Sc2CrAg (P4/mmm)

Sc2CrAg was modelled from Sc2FeAg (P4/mmm) by replacing Fe by Cr.

PBEsol: plane-wave DFT (VASP), gave the structure
SevenNet-0: machine-learned potential, relaxed for itself
r2SCAN: meta-GGA DFT (GPAW), at the PBEsol geometry

Computing times, on virtual CPUs of a shared Intel Xeon server
Method | k-points | One run
PBEsol (VASP) | 13×13×6 | not given
r2SCAN (GPAW) | 13×13×6 | 4.2 min on 8 CPUs
TM (VASP) | 13×13×6 | not given
RPA@PBEsol (VASP) | n/a | not given
SevenNet-0 | n/a | under 1 s on 1 CPU
PBEsol+DMFT (w2dynamics) | 16×16×8 | not given
One run is the wall time to compute the 4-atom cell from scratch, at fixed geometry with those k-points, plus any analysis of its bands, orbitals and charges, which differs between methods. The RPA's time for a cell covers about twenty starts of its program, on the primitive cell and several k-meshes, which count as one run. DMFT's k-points and times are for primitive cells, which can have fewer atoms, and one run covers its bands and all the iterations of its loop.

The Fermi velocity is from interpolated bands, which at times puts it 10 to 20% too low. The density of states is a broadened average over interpolated bands, and can be 20% or more from the value at the Fermi level itself. Bulk Sc2CrAg was computed with parallel spins. At its relaxed geometry under PBEsol, the lower of two antiparallel starts ends within 15 meV per magnetic atom, so the true order is left open.

data_Sc2CrAg
_symmetry_space_group_name_H-M 'P4/mmm'
_symmetry_Int_Tables_number 123
_cell_length_a 3.2
_cell_length_b 3.2
_cell_length_c 7.049
_cell_angle_alpha 90
_cell_angle_beta 90
_cell_angle_gamma 90
loop_
_atom_site_label
_atom_site_fract_x
_atom_site_fract_y
_atom_site_fract_z
Sc1 0 0 0.2284
Cr1 0.5 0.5 0
Ag1 0.5 0.5 0.5

Property | PBEsol | SevenNet-0 | r2SCAN
Formation energy (eV/atom) | 0.018 | −0.121 | n/a
Spin moment per atom (μB) | 0.51 | n/a | 0.61
Volume per atom (Å³) | 18.05 | 18.84 | n/a
Bulk modulus (GPa) | n/a | 79 | n/a
Density of states at E_F (states/eV per atom) | 0.90 | n/a | 0.82
Mean Fermi velocity (10⁵ m/s) | 2.8 | n/a | 2.9

It has no band gap in PBEsol, and the states at the Fermi level are mainly Cr d and Sc d. Dynamical mean-field theory (PBEsol+DMFT in w2dynamics; U = 4.5 eV and J = 0.7 eV on Cr d) describes the paramagnet at 600 K. Such results depend on U and J. The paramagnet is a bad metal, in which d electrons of Cr scatter too strongly to form quasiparticles, so it has no mass enhancement. It has unscreened d moments of up to 2.8 μB.

At 0 K, SevenNet-0 finds no imaginary vibration in a supercell of 64 atoms. The RPA's numerical error is about 5 meV per atom in a crystal with a clear gap and 15 in one without (40 in a magnetic metal), or at times three times that, so it doesn't resolve smaller differences. Its formation energies count from magnetic elements whose own energies can be 0.1 to 0.2 eV per atom off. In RPA@PBEsol (VASP), at the PBEsol geometry and so with some strain energy, this crystal's formation energy from the elements is 0.010 eV/atom.